Crystal record: InAl4P4Sb (Imm2)

This crystal was built from InAl4P4As (Imm2; itself made from AlP by substitution) by replacing As by Sb.

The geometry is from r2SCAN (VASP, 520 eV cutoff) under symmetry constraints. Single-point runs followed with the hybrid HSE06 (VASP). Values from PBEsol (VASP) follow a separate relaxation.

Computing times, on virtual CPUs of a shared Intel Xeon server
Method | k-points | One run
r2SCAN (VASP) | 7×7×7 | 5.3 min on 2 CPUs
PBEsol (VASP) | 7×7×7 | 4.2 min on 1 CPU
B1WC (VASP) | 4×4×4 | 3.9 min on 16 CPUs
HSE06 (VASP) | 4×4×4 | 4.4 min on 16 CPUs
One run is the wall time to compute the 10-atom cell from scratch, at fixed geometry with those k-points, plus any analysis of its bands, orbitals and charges, which differs between methods.

Spin-orbit coupling is left out of the properties listed below, though the crystal holds Sb. The formation energy's elemental references include orthorhombic P. The hardness isn't simulated, but is estimated as 0.151 times the shear modulus, by Teter's empirical rule. In tests on known covalent crystals, that was typically within 20% of the measured hardness, and at times 50% off. It leaves out the hardening of real samples by alloying, dopants and other defects.

Orthorhombic, Imm2 (No. 44), with a = 4.008 Å, b = 4.032 Å, c = 28.460 Å
Al 2a (0, 0, 0.0091), 2a (0, 0, 0.7864), 2a (0, 0, 0.1937), 2a (0, 0, 0.6014)
P 2b (0, 1/2, 0.4636), 2b (0, 1/2, 0.2398), 2b (1/2, 0, 0.1474), 2b (0, 1/2, 0.0551)
Sb 2b (1/2, 0, 0.3439)
In 2a (0, 0, 0.4095)

At 0 K, PBEsol finds no imaginary vibration at the zone centre, though SOGGA11 in the program VASP finds it unstable against strain.

Property | r2SCAN | HSE06 | PBEsol
Band gap (eV) | 0.47 | 0.79 | 0.15
Formation energy (eV/atom) | −0.543 | n/a | −0.383
Volume per atom (Å³) | 23.00 | n/a | 22.89
Bulk modulus (GPa) | 78 | n/a | 75
Vickers hardness estimate (GPa) | 6.4 | n/a | 5.6
Harmonic-mean electron mass (m_e) | 0.384 | n/a | n/a

In r2SCAN the gap is indirect; the valence edge is mainly Sb p and In p; the conduction edge is mainly Al p and P s.